Tetragonal In3Na5O4 from first principles

In3Na5O4 was derived from In3Cu5O4 (C2/m; itself made from Cu2O by substitution) by replacing Cu by Na.

The geometry is from PBE (VASP, 520 eV cutoff) under symmetry constraints. Values from the machine-learned potential SevenNet-0 follow a separate relaxation.

Computing times, on virtual CPUs of a shared server
Method | k-points | One run
PBE (VASP) | 6×6×5 | 2.7 min on 8 CPUs
SevenNet-0 | n/a | under 1 s on 1 CPU
One run is the wall time to compute the 12-atom cell from scratch, at fixed geometry with those k-points, plus any analysis of its bands, orbitals and charges, which differs between methods.

An atom moved by 1.1 Å as the cell relaxed, so its bonds may not be those that it was built with. The cell's proportions changed by 63% as it relaxed. A machine-learned potential finds that this structure, once disturbed, distorts and gains at least 86 meV per atom. The density of states is a broadened average over interpolated bands, and can be 20% or more from the value at the Fermi level itself.

Property | PBE | SevenNet-0
Formation energy (eV/atom) | −0.918 | −0.993
Volume per atom (Å³) | 17.71 | 17.79
Bulk modulus (GPa) | n/a | 32
Density of states within 0.4 eV of E_F (states/eV per atom) | 0.36 | n/a

It has no band gap in PBE, and the states at the Fermi level are mainly O p and In p.

At 0 K, SevenNet-0 finds it unstable, with imaginary vibration at the zone centre (down to 90i cm⁻¹).

data_In3Na5O4
_symmetry_space_group_name_H-M 'I4/mmm'
_symmetry_Int_Tables_number 139
_cell_length_a 6.875
_cell_length_b 6.875
_cell_length_c 8.992
_cell_angle_alpha 90
_cell_angle_beta 90
_cell_angle_gamma 90
loop_
_atom_site_label
_atom_site_fract_x
_atom_site_fract_y
_atom_site_fract_z
O1 0 0.5 0.25
O2 0 0 0.2389
Na1 0.25 0.25 0.25
Na2 0 0 0.5
In1 0 0.5 0
In2 0 0 0